Relaxed structures: YSiGe

The Ge and Si atoms of YSiGe were arranged in different patterns on the sites that they share. All patterns used one cell of 18 atoms with 12 of these sites, and the atoms and the lattice relaxed.

YSiGe (P6/mmm), unstable to distortion according to a learned potential, relaxed in r2SCAN:
{"group": "P6/mmm", "cell": {"a": 4.237, "c": 23.666}, "sites": [["Ge", "2c", "1/3", "2/3", 0], ["Ge", "4h", "1/3", "2/3", 0.1693], ["Si", "2d", "1/3", "2/3", 0.5], ["Si", "4h", "1/3", "2/3", 0.336], ["Y", "2e", 0, 0, 0.0844], ["Y", "2e", 0, 0, 0.2557], ["Y", "2e", 0, 0, 0.4177]]}

YSiGe (P6/mmm), unstable to distortion according to a learned potential, relaxed in PBEsol:
{"group": "P6/mmm", "cell": {"a": 4.236, "c": 22.985}, "sites": [["Ge", "2c", "1/3", "2/3", 0], ["Ge", "4h", "1/3", "2/3", 0.1696], ["Si", "2d", "1/3", "2/3", 0.5], ["Si", "4h", "1/3", "2/3", 0.3363], ["Y", "2e", 0, 0, 0.0845], ["Y", "2e", 0, 0, 0.2559], ["Y", "2e", 0, 0, 0.4181]]}

YSiGe (P6/mmm), unstable to distortion according to a learned potential, relaxed in r2SCAN+SOC:
{"group": "P6/mmm", "cell": {"a": 4.237, "c": 23.661}, "sites": [["Ge", "2c", "1/3", "2/3", 0], ["Ge", "4h", "1/3", "2/3", 0.1692], ["Si", "2d", "1/3", "2/3", 0.5], ["Si", "4h", "1/3", "2/3", 0.336], ["Y", "2e", 0, 0, 0.0844], ["Y", "2e", 0, 0, 0.2557], ["Y", "2e", 0, 0, 0.4177]]}

YSiGe (P-6m2), P-6m2 order with 100% unlike pairs, unstable to distortion according to a learned potential, relaxed in PBEsol:
{"group": "P-6m2", "cell": {"a": 4.235, "c": 22.964}, "sites": [["Ge", "1a", 0, 0, 0], ["Ge", "1d", "1/3", "2/3", 0.5], ["Ge", "2g", 0, 0, 0.1668], ["Ge", "2g", 0, 0, 0.3334], ["Si", "1b", 0, 0, 0.5], ["Si", "1c", "1/3", "2/3", 0], ["Si", "2h", "1/3", "2/3", 0.1665], ["Si", "2h", "1/3", "2/3", 0.3333], ["Y", "2i", "2/3", "1/3", 0.0833], ["Y", "2i", "2/3", "1/3", 0.25], ["Y", "2i", "2/3", "1/3", 0.4167]]}

YSiGe (P-6m2), P-6m2 order with 100% unlike pairs, unstable to distortion according to a learned potential, relaxed in r2SCAN+SOC:
{"group": "P-6m2", "cell": {"a": 4.235, "c": 23.624}, "sites": [["Ge", "1a", 0, 0, 0], ["Ge", "1d", "1/3", "2/3", 0.5], ["Ge", "2g", 0, 0, 0.1667], ["Ge", "2g", 0, 0, 0.3333], ["Si", "1b", 0, 0, 0.5], ["Si", "1c", "1/3", "2/3", 0], ["Si", "2h", "1/3", "2/3", 0.1666], ["Si", "2h", "1/3", "2/3", 0.3334], ["Y", "2i", "2/3", "1/3", 0.0833], ["Y", "2i", "2/3", "1/3", 0.25], ["Y", "2i", "2/3", "1/3", 0.4167]]}

YSiGe (P63/mmc), relaxed in PBEsol:
{"group": "P6_3/mmc", "cell": {"a": 4.235, "c": 7.656}, "sites": [["Ge", "2c", "1/3", "2/3", 0.25], ["Si", "2d", "1/3", "2/3", 0.75], ["Y", "2a", 0, 0, 0]]}

YSiGe (P63/mmc), relaxed in r2SCAN+SOC:
{"group": "P6_3/mmc", "cell": {"a": 4.234, "c": 7.877}, "sites": [["Ge", "2d", "1/3", "2/3", 0.75], ["Si", "2c", "1/3", "2/3", 0.25], ["Y", "2a", 0, 0, 0]]}

YSiGe (P-6m2), P-6m2 order with 33% unlike pairs, unstable to distortion according to a learned potential, relaxed in r2SCAN:
{"group": "P-6m2", "cell": {"a": 4.237, "c": 23.64}, "sites": [["Ge", "2g", 0, 0, 0.1653], ["Ge", "2g", 0, 0, 0.3332], ["Ge", "2h", "1/3", "2/3", 0.3334], ["Si", "1a", 0, 0, 0], ["Si", "1b", 0, 0, 0.5], ["Si", "1c", "1/3", "2/3", 0], ["Si", "1d", "1/3", "2/3", 0.5], ["Si", "2h", "1/3", "2/3", 0.1654], ["Y", "2i", "2/3", "1/3", 0.0814], ["Y", "2i", "2/3", "1/3", 0.2477], ["Y", "2i", "2/3", "1/3", 0.4199]]}

YSiGe (P-6m2), P-6m2 order with 33% unlike pairs, unstable to distortion according to a learned potential, relaxed in PBEsol:
{"group": "P-6m2", "cell": {"a": 4.236, "c": 22.947}, "sites": [["Ge", "2g", 0, 0, 0.1651], ["Ge", "2g", 0, 0, 0.3333], ["Ge", "2h", "1/3", "2/3", 0.3331], ["Si", "1a", 0, 0, 0], ["Si", "1b", 0, 0, 0.5], ["Si", "1c", "1/3", "2/3", 0], ["Si", "1d", "1/3", "2/3", 0.5], ["Si", "2h", "1/3", "2/3", 0.1651], ["Y", "2i", "2/3", "1/3", 0.0813], ["Y", "2i", "2/3", "1/3", 0.2475], ["Y", "2i", "2/3", "1/3", 0.4196]]}

YSiGe (P-6m2), P-6m2 order with 33% unlike pairs, unstable to distortion according to a learned potential, relaxed in r2SCAN+SOC:
{"group": "P-6m2", "cell": {"a": 4.238, "c": 23.634}, "sites": [["Ge", "2g", 0, 0, 0.1653], ["Ge", "2g", 0, 0, 0.3332], ["Ge", "2h", "1/3", "2/3", 0.3334], ["Si", "1a", 0, 0, 0], ["Si", "1b", 0, 0, 0.5], ["Si", "1c", "1/3", "2/3", 0], ["Si", "1d", "1/3", "2/3", 0.5], ["Si", "2h", "1/3", "2/3", 0.1654], ["Y", "2i", "2/3", "1/3", 0.0814], ["Y", "2i", "2/3", "1/3", 0.2477], ["Y", "2i", "2/3", "1/3", 0.4199]]}
